Relaxed structures: MgAl2

In MgAl2, one Al atom in 16 (next to 8 Al and 4 Mg) was replaced by Zn or Ge. All runs used one cell of 24 atoms, in which the atoms and the lattice relaxed.

MgAl2 (Fddd), relaxed in r2SCAN:
{"group": "Fddd", "origin": 2, "cell": {"a": 5.865, "b": 5.882, "c": 24.819}, "sites": [["Al", "16g", 0.125, 0.125, 0.043], ["Al", "16g", 0.125, 0.125, 0.3755], ["Mg", "16g", 0.125, 0.125, 0.5431]]}

MgAl2 (Fddd), relaxed in PBEsol:
{"group": "Fddd", "origin": 2, "cell": {"a": 5.864, "b": 5.904, "c": 24.917}, "sites": [["Al", "16g", 0.125, 0.125, 0.043], ["Al", "16g", 0.125, 0.125, 0.3753], ["Mg", "16g", 0.125, 0.125, 0.543]]}

Zn substituting for Al (next to 8 Al and 4 Mg) in MgAl2 (Fddd), 1 in 16, relaxed in r2SCAN:
24
Lattice="-4.1305 4.1666 0 -4.1302 -4.1663 0 2.0651 2.0832 12.3911" pbc="T T T"
Al -4.124 -2.086 0.013
Al -4.137 2.086 0.013
Al -2.065 -2.083 2.046
Mg -4.13 0 2.032
Mg 0 0 2.037
Al -2.065 2.083 2.02
Mg -4.181 -2.083 4.185
Al -6.195 0.038 4.163
Al -2.066 -0.037 4.163
Mg -4.08 2.083 4.185
Al -2.065 -2.083 6.206
Al -4.13 0 6.18
Al 0 0 6.18
Zn -2.065 2.083 6.217
Al -2.065 -0.019 8.231
Mg -4.099 2.083 8.205
Mg -0.032 2.084 8.205
Al -2.065 4.186 8.231
Mg -2.065 -2.083 10.353
Al -4.13 0 10.354
Al 0 0 10.351
Mg -2.065 2.083 10.368
Al -4.133 2.083 12.378
Al 0.003 2.084 12.378

Zn substituting for Al (next to 8 Al and 4 Mg) in MgAl2 (Fddd), 1 in 16, relaxed in PBEsol:
24
Lattice="-4.1368 4.1711 0 -4.1373 -4.1717 0 2.0687 2.0859 12.4356" pbc="T T T"
Al -4.131 -2.089 0.01
Al -4.143 2.088 0.01
Mg -4.137 0 2.046
Mg 0 0 2.05
Al -2.068 2.086 2.029
Al -2.069 -2.086 2.055
Mg -4.187 -2.086 4.199
Al -6.205 0.032 4.184
Al -2.069 -0.032 4.184
Mg -4.087 2.085 4.199
Al -2.069 -2.086 6.225
Al -4.137 0 6.206
Al 0 0 6.206
Zn -2.068 2.086 6.234
Mg -4.104 2.085 8.235
Mg -0.032 2.086 8.235
Al -2.069 -0.016 8.255
Al -2.068 4.187 8.255
Mg -2.069 -2.086 10.384
Al -4.137 0 10.389
Al 0 0 10.385
Mg -2.068 2.086 10.399
Al -4.14 2.085 12.426
Al 0.003 2.086 12.426

Ge substituting for Al (next to 8 Al and 4 Mg) in MgAl2 (Fddd), 1 in 16, relaxed in r2SCAN:
24
Lattice="-4.1463 4.1739 0 -4.1458 -4.1735 0 2.0729 2.0867 12.3957" pbc="T T T"
Al -4.145 -2.085 0.011
Al -4.147 2.085 0.011
Al -2.073 -2.087 2.024
Mg -4.146 0 2.03
Mg 0 0 2.025
Al -2.073 2.087 2.021
Al -6.22 0.049 4.14
Al -2.072 -0.049 4.14
Mg -4.182 -2.087 4.175
Mg -4.11 2.088 4.175
Al -2.073 -2.087 6.209
Al -4.146 0 6.186
Al 0 0 6.187
Ge -2.073 2.087 6.194
Mg -4.113 2.087 8.215
Mg -0.033 2.087 8.215
Al -2.073 -0.037 8.263
Al -2.073 4.211 8.263
Mg -2.073 -2.087 10.379
Al -4.146 0 10.36
Al 0 0 10.369
Mg -2.073 2.087 10.376
Al -4.143 2.087 12.39
Al -0.003 2.087 12.39

Ge substituting for Al (next to 8 Al and 4 Mg) in MgAl2 (Fddd), 1 in 16, relaxed in PBEsol:
24
Lattice="-4.154 4.19 0 -4.1529 -4.189 0 2.0765 2.0945 12.4205" pbc="T T T"
Al -4.152 -2.093 0.009
Al -4.155 2.094 0.009
Al -2.076 -2.094 2.029
Mg -4.153 0.001 2.04
Mg 0 0 2.035
Al -2.077 2.095 2.029
Mg -4.186 -2.095 4.182
Al -6.231 0.043 4.159
Al -2.076 -0.042 4.159
Mg -4.121 2.096 4.182
Al -2.076 -2.094 6.219
Al -4.153 0.001 6.201
Al 0 0 6.203
Ge -2.077 2.095 6.205
Mg -4.125 2.096 8.232
Mg -0.029 2.094 8.232
Al -2.077 -0.032 8.271
Al -2.077 4.222 8.271
Mg -2.076 -2.094 10.393
Al -4.153 0.001 10.378
Al 0 0 10.387
Mg -2.077 2.095 10.389
Al -4.151 2.095 12.416
Al -0.003 2.095 12.416
